Relaxed structures: Hf2Ti2Se7Te

One point defect at a time was put into a sheet of Hf2Ti2Se7Te: Ti vacancy (next to 5 Se and 1 Te); Se vacancy (site 3 of 7); Se vacancy (site 7 of 7). The perfect cell has 36 atoms. Its lattice was held, and the atoms relaxed.

A sheet of Hf2Ti2Se7Te, relaxed in r2SCAN:
36
Lattice="12.8367 0 0 0 11.0747 0 0 0 16.4479" pbc="T T F"
Te 8.478 0 6.473
Te 8.478 3.692 6.473
Te 8.478 7.383 6.473
Se 2.092 0 6.822
Se 5.348 1.846 6.839
Se 11.873 1.846 6.843
Se 2.092 3.692 6.822
Se 5.348 5.537 6.839
Se 11.873 5.537 6.843
Se 2.092 7.383 6.822
Se 5.348 9.229 6.839
Se 11.873 9.229 6.843
Ti 0.032 0 8.343
Ti 6.365 0 8.335
Hf 9.679 1.846 8.345
Ti 0.032 3.692 8.343
Ti 6.365 3.692 8.335
Hf 9.679 5.537 8.345
Ti 0.032 7.383 8.343
Ti 6.365 7.383 8.335
Hf 9.679 9.229 8.345
Hf 3.197 1.846 8.393
Hf 3.197 5.537 8.393
Hf 3.197 9.229 8.393
Se 7.447 1.846 9.776
Se 7.447 5.537 9.776
Se 7.447 9.229 9.776
Se 4.337 0 9.921
Se 10.752 0 9.867
Se 1.002 1.846 9.878
Se 4.337 3.692 9.921
Se 10.752 3.692 9.867
Se 1.002 5.537 9.878
Se 4.337 7.383 9.921
Se 10.752 7.383 9.867
Se 1.002 9.229 9.878

A sheet of Hf2Ti2Se7Te, relaxed in PBEsol:
36
Lattice="12.5608 0 0 0 10.7786 0 0 0 16.4479" pbc="T T F"
Te 8.284 0 6.456
Te 8.284 3.593 6.456
Te 8.284 7.186 6.456
Se 2.046 0 6.767
Se 5.253 1.796 6.816
Se 11.61 1.796 6.804
Se 2.046 3.593 6.767
Se 5.253 5.389 6.816
Se 11.61 5.389 6.804
Se 2.046 7.186 6.767
Se 5.253 8.982 6.816
Se 11.61 8.982 6.804
Ti 0.033 0 8.326
Ti 0.033 3.593 8.326
Ti 0.033 7.186 8.326
Ti 6.211 0 8.366
Hf 3.121 1.796 8.377
Hf 9.479 1.796 8.358
Ti 6.211 3.593 8.366
Hf 3.121 5.389 8.377
Hf 9.479 5.389 8.358
Ti 6.211 7.186 8.366
Hf 3.121 8.982 8.377
Hf 9.479 8.982 8.358
Se 7.29 1.796 9.816
Se 7.29 5.389 9.816
Se 7.29 8.982 9.816
Se 10.538 0 9.906
Se 0.979 1.796 9.89
Se 10.538 3.593 9.906
Se 0.979 5.389 9.89
Se 10.538 7.186 9.906
Se 0.979 8.982 9.89
Se 4.24 0 9.954
Se 4.24 3.593 9.954
Se 4.24 7.186 9.954

A neutral Ti vacancy (next to 5 Se and 1 Te) in a sheet of Hf2Ti2Se7Te, 36-atom cell, relaxed in r2SCAN:
35
Lattice="12.8367 0 0 0 11.0747 0 0 0 16.4479" pbc="T T F"
Te 8.567 3.528 6.432
Te 8.567 7.546 6.432
Se 2.14 3.657 6.717
Se 5.377 5.537 6.728
Se 11.895 5.537 6.72
Se 2.14 7.418 6.717
Se 2.127 0 6.785
Se 11.831 1.793 6.792
Se 5.377 1.943 6.784
Se 5.377 9.132 6.784
Se 11.831 9.281 6.792
Te 7.1 0 8.243
Ti 0.139 3.693 8.165
Ti 6.352 3.7 8.211
Hf 9.664 5.537 8.178
Ti 0.139 7.381 8.165
Ti 6.352 7.374 8.211
Ti 0.106 0 8.32
Hf 3.236 5.537 8.271
Hf 3.274 1.796 8.405
Hf 3.274 9.279 8.405
Hf 9.813 1.942 8.467
Hf 9.813 9.133 8.467
Se 1.016 5.537 9.737
Se 7.497 5.537 9.661
Se 0.992 1.895 9.792
Se 10.822 3.786 9.832
Se 10.822 7.289 9.832
Se 0.992 9.179 9.792
Se 10.814 0 9.888
Se 7.562 2.018 9.872
Se 4.36 3.735 9.85
Se 4.36 7.34 9.85
Se 7.562 9.056 9.872
Se 4.17 0 9.978

A neutral Ti vacancy (next to 5 Se and 1 Te) in a sheet of Hf2Ti2Se7Te, 36-atom cell, relaxed in PBEsol:
35
Lattice="12.5608 0 0 0 10.7786 0 0 0 16.4479" pbc="T T F"
Te 8.372 3.432 6.427
Te 8.372 7.347 6.427
Se 2.064 0 6.742
Se 2.087 3.556 6.666
Se 5.284 5.389 6.7
Se 11.644 5.389 6.678
Se 2.087 7.223 6.666
Se 11.558 1.748 6.763
Se 5.284 1.874 6.773
Se 5.284 8.905 6.773
Se 11.558 9.031 6.763
Te 6.899 0 8.241
Ti 0.131 3.587 8.174
Hf 3.174 5.389 8.241
Hf 9.5 5.389 8.179
Ti 0.131 7.192 8.174
Ti 0.075 0 8.309
Ti 6.242 3.629 8.253
Ti 6.242 7.149 8.253
Hf 3.186 1.761 8.374
Hf 3.186 9.018 8.374
Hf 9.582 1.867 8.464
Hf 9.582 8.912 8.464
Se 7.357 5.389 9.719
Se 0.968 1.84 9.813
Se 0.996 5.389 9.751
Se 0.968 8.939 9.813
Se 10.596 0 9.94
Se 7.386 1.998 9.912
Se 4.264 3.64 9.868
Se 10.607 3.681 9.857
Se 4.264 7.139 9.868
Se 10.607 7.098 9.857
Se 7.386 8.781 9.912
Se 4.119 0 9.959

A neutral Se vacancy (site 3 of 7) in a sheet of Hf2Ti2Se7Te, 36-atom cell, relaxed in r2SCAN:
35
Lattice="12.8367 0 0 0 11.0747 0 0 0 16.4479" pbc="T T F"
Te 8.506 0.002 6.516
Te 8.506 3.69 6.516
Te 8.493 7.383 6.508
Se 5.504 1.846 6.715
Se 11.748 5.65 6.735
Se 11.748 9.116 6.735
Se 5.354 5.549 6.848
Se 2.076 7.383 6.827
Se 5.354 9.218 6.848
Se 2.054 0.041 6.895
Se 2.054 3.651 6.895
Se 11.98 1.846 6.998
Hf 3.519 1.846 8.162
Ti 12.704 4.015 8.163
Ti 12.704 10.751 8.163
Ti 6.288 7.383 8.327
Hf 9.73 1.846 8.392
Ti 6.475 3.744 8.363
Hf 3.187 5.522 8.394
Hf 9.592 5.583 8.422
Ti 0.032 7.383 8.374
Hf 3.187 9.244 8.394
Hf 9.592 9.183 8.422
Ti 6.475 11.022 8.363
Se 7.489 1.846 9.799
Se 4.313 0.06 9.882
Se 4.313 3.632 9.882
Se 10.839 3.731 9.867
Se 0.979 5.516 9.869
Se 7.413 5.534 9.858
Se 4.314 7.383 9.942
Se 10.723 7.383 9.935
Se 0.979 9.25 9.869
Se 7.413 9.232 9.858
Se 10.839 11.036 9.867

A neutral Se vacancy (site 3 of 7) in a sheet of Hf2Ti2Se7Te, 36-atom cell, relaxed in PBEsol:
35
Lattice="12.5608 0 0 0 10.7786 0 0 0 16.4479" pbc="T T F"
Te 8.309 3.597 6.492
Te 8.314 7.186 6.497
Te 8.309 10.774 6.492
Se 5.408 1.796 6.702
Se 11.491 5.504 6.717
Se 11.491 8.868 6.717
Se 2.007 0.04 6.836
Se 2.007 3.553 6.836
Se 5.257 5.409 6.823
Se 2.015 7.186 6.788
Se 5.257 8.963 6.823
Se 11.698 1.796 6.907
Hf 3.444 1.796 8.161
Ti 12.428 3.88 8.151
Ti 12.428 10.491 8.151
Hf 9.522 1.796 8.387
Ti 6.332 3.65 8.375
Hf 3.111 5.367 8.38
Hf 9.395 5.434 8.44
Ti 0.035 7.186 8.382
Ti 6.146 7.186 8.366
Hf 9.395 8.938 8.44
Hf 3.111 9.005 8.38
Ti 6.332 10.721 8.375
Se 7.332 1.796 9.827
Se 4.223 0.056 9.911
Se 4.223 3.536 9.911
Se 10.633 3.618 9.897
Se 0.948 5.364 9.886
Se 7.247 5.387 9.908
Se 0.948 9.007 9.886
Se 7.247 8.985 9.908
Se 10.633 10.754 9.897
Se 4.217 7.186 9.967
Se 10.5 7.186 9.986

A neutral Se vacancy (site 7 of 7) in a sheet of Hf2Ti2Se7Te, 36-atom cell, relaxed in r2SCAN:
35
Lattice="12.8367 0 0 0 11.0747 0 0 0 16.4479" pbc="T T F"
Te 8.461 0.022 6.511
Te 8.461 3.67 6.511
Te 8.471 7.383 6.467
Se 12.068 1.846 6.715
Se 5.202 5.65 6.737
Se 5.202 9.116 6.737
Se 2.117 3.695 6.88
Se 11.892 5.55 6.859
Se 2.087 7.383 6.876
Se 11.892 9.216 6.859
Se 2.117 11.071 6.88
Se 5.459 1.846 6.991
Hf 10.019 1.846 8.067
Ti 6.206 4.011 8.127
Ti 6.206 10.755 8.127
Hf 9.66 5.518 8.325
Ti 6.388 7.383 8.331
Hf 9.66 9.248 8.325
Ti 0.118 3.743 8.41
Ti 12.763 7.383 8.362
Ti 0.118 11.023 8.41
Hf 3.242 1.846 8.459
Hf 3.114 5.589 8.499
Hf 3.114 9.177 8.499
Se 10.708 0.069 9.821
Se 10.708 3.622 9.821
Se 7.424 5.512 9.751
Se 7.424 9.254 9.751
Se 1.043 1.846 9.922
Se 4.436 3.726 9.916
Se 10.718 7.383 9.885
Se 4.436 11.041 9.916
Se 0.966 5.525 9.976
Se 4.325 7.383 9.987
Se 0.966 9.242 9.976

A neutral Se vacancy (site 7 of 7) in a sheet of Hf2Ti2Se7Te, 36-atom cell, relaxed in PBEsol:
35
Lattice="12.5608 0 0 0 10.7786 0 0 0 16.4479" pbc="T T F"
Te 8.281 0.018 6.473
Te 8.281 3.575 6.473
Te 8.275 7.186 6.451
Se 11.812 1.796 6.7
Se 5.1 5.506 6.719
Se 5.1 8.866 6.719
Se 2.063 3.6 6.827
Se 11.635 5.409 6.833
Se 2.046 7.186 6.835
Se 11.635 8.963 6.833
Se 2.063 10.772 6.827
Se 5.333 1.796 6.915
Hf 9.804 1.796 8.097
Ti 6.064 3.883 8.135
Ti 6.064 10.489 8.135
Hf 9.457 5.365 8.344
Hf 9.457 9.006 8.344
Hf 3.166 1.796 8.436
Ti 0.123 3.645 8.396
Ti 6.23 7.186 8.364
Ti 12.502 7.186 8.374
Ti 0.123 10.727 8.396
Hf 3.047 5.438 8.491
Hf 3.047 8.934 8.491
Se 7.25 5.362 9.789
Se 7.25 9.01 9.789
Se 10.493 0.065 9.866
Se 1.022 1.796 9.936
Se 10.493 3.528 9.866
Se 4.354 3.615 9.937
Se 10.493 7.186 9.924
Se 4.354 10.757 9.937
Se 0.939 5.378 10.004
Se 4.232 7.186 10.026
Se 0.939 8.994 10.004
